Relaxed structures: Na3Bi

Films of Na3Bi with (110) faces were cut to different thicknesses. Each has the bulk's composition, and bare surfaces. The in-plane lattice was held at the bulk's, and all atoms relaxed.

The (110) surface of Na3Bi (Fm-3m), 10.8 Å film, relaxed in PBEsol:
16
Lattice="5.3753 0 0 0 7.6018 0 0 0 21.0629" pbc="T T F"
Na 0 2.106 6.167
Na 0 5.496 6.167
Bi 2.688 3.801 6.7
Na 2.688 0 6.878
Na 0 3.801 8.828
Bi 0 0 8.877
Na 2.688 1.948 9.368
Na 2.688 5.653 9.368
Na 0 1.853 11.695
Na 0 5.749 11.695
Na 2.688 0 12.235
Bi 2.688 3.801 12.186
Na 0 3.801 14.185
Bi 0 0 14.363
Na 2.688 1.695 14.896
Na 2.688 5.907 14.896
